Relaxed structures: Pt3Ni

Films of Pt3Ni with (110) faces were cut to different thicknesses. Each has the bulk's composition, and bare surfaces. Indices refer to the conventional cell of the ordered crystal (Pmmm). On the cubic axes of the simpler crystal in which Ni and Pt aren't told apart, (110) is of the type {111}. The in-plane lattice was held at the bulk's, and all atoms relaxed.

Pt3Ni (Pmmm), spin-polarized, relaxed in r2SCAN:
{"group": "Pmmm", "cell": {"a": 2.743, "b": 3.804, "c": 5.5}, "sites": [["Ni", "1a", 0, 0, 0], ["Pt", "1c", 0, 0, 0.5], ["Pt", "2t", 0.5, 0.5, 0.2393]]}

The (110) surface of Pt3Ni (Pmmm), 4.4 Å film, spin-polarized, relaxed in r2SCAN:
8
Lattice="5.5004 0 0 0 4.6892 0 0 0 15.2088" pbc="T T F"
Pt 2.75 3.096 6.44
Pt 1.34 0.795 6.512
Pt 4.16 0.795 6.512
Ni 0 3.123 6.582
Ni 0 1.431 8.627
Pt 1.34 3.759 8.696
Pt 4.16 3.759 8.696
Pt 2.75 1.459 8.768

The (110) surface of Pt3Ni (Pmmm), 4.4 Å film, spin-polarized, relaxed in PBEsol:
8
Lattice="5.455 0 0 0 4.653 0 0 0 15.2088" pbc="T T F"
Pt 1.335 0.743 6.5
Pt 4.12 0.743 6.5
Pt 2.728 3.045 6.454
Ni 0 3.042 6.605
Ni 0 1.477 8.604
Pt 1.335 3.776 8.709
Pt 4.12 3.776 8.709
Pt 2.728 1.474 8.754

The (110) surface of Pt3Ni (Pmmm), 6.6 Å film, spin-polarized, relaxed in r2SCAN:
12
Lattice="5.5004 0 0 0 4.6892 0 0 0 17.4175" pbc="T T F"
Pt 2.75 3.076 6.425
Pt 1.337 0.76 6.514
Pt 4.163 0.76 6.514
Ni 0 3.073 6.535
Ni 0 1.473 8.709
Pt 2.75 1.473 8.709
Pt 1.33 3.818 8.709
Pt 4.17 3.818 8.709
Pt 1.337 2.186 10.904
Pt 4.163 2.186 10.904
Ni 0 4.562 10.882
Pt 2.75 4.559 10.993

The (110) surface of Pt3Ni (Pmmm), 6.6 Å film, spin-polarized, relaxed in PBEsol:
12
Lattice="5.455 0 0 0 4.653 0 0 0 17.4175" pbc="T T F"
Pt 2.728 3.04 6.446
Pt 1.327 0.729 6.505
Pt 4.128 0.729 6.505
Ni 0 3.013 6.613
Ni 0 1.462 8.709
Pt 2.728 1.462 8.709
Pt 1.321 3.788 8.709
Pt 4.134 3.788 8.709
Ni 0 4.564 10.804
Pt 1.327 2.194 10.913
Pt 4.128 2.194 10.913
Pt 2.728 4.537 10.972

The (110) surface of Pt3Ni (Pmmm), 8.8 Å film, spin-polarized, relaxed in r2SCAN:
16
Lattice="5.5004 0 0 0 4.6892 0 0 0 19.6263" pbc="T T F"
Pt 2.75 3.022 6.445
Pt 1.335 0.705 6.5
Pt 4.165 0.705 6.5
Ni 0 3.04 6.554
Ni 0 1.46 8.7
Pt 2.75 1.46 8.699
Pt 1.322 3.81 8.735
Pt 4.178 3.81 8.735
Pt 1.322 2.218 10.892
Pt 4.178 2.218 10.892
Ni 0 4.568 10.926
Pt 2.75 4.567 10.927
Pt 1.335 0.633 13.126
Pt 4.165 0.633 13.126
Ni 0 2.988 13.073
Pt 2.75 3.005 13.181

The (110) surface of Pt3Ni (Pmmm), 8.8 Å film, spin-polarized, relaxed in PBEsol:
16
Lattice="5.455 0 0 0 4.653 0 0 0 19.6263" pbc="T T F"
Pt 1.329 0.692 6.51
Pt 4.126 0.692 6.51
Pt 2.728 3 6.46
Ni 0 2.993 6.622
Ni 0 1.439 8.727
Pt 2.728 1.449 8.711
Pt 1.315 3.774 8.725
Pt 4.141 3.774 8.725
Pt 1.315 2.207 10.901
Pt 4.141 2.207 10.901
Ni 0 4.542 10.899
Pt 2.728 4.532 10.915
Ni 0 2.988 13.004
Pt 1.329 0.636 13.116
Pt 4.126 0.636 13.116
Pt 2.728 2.981 13.166
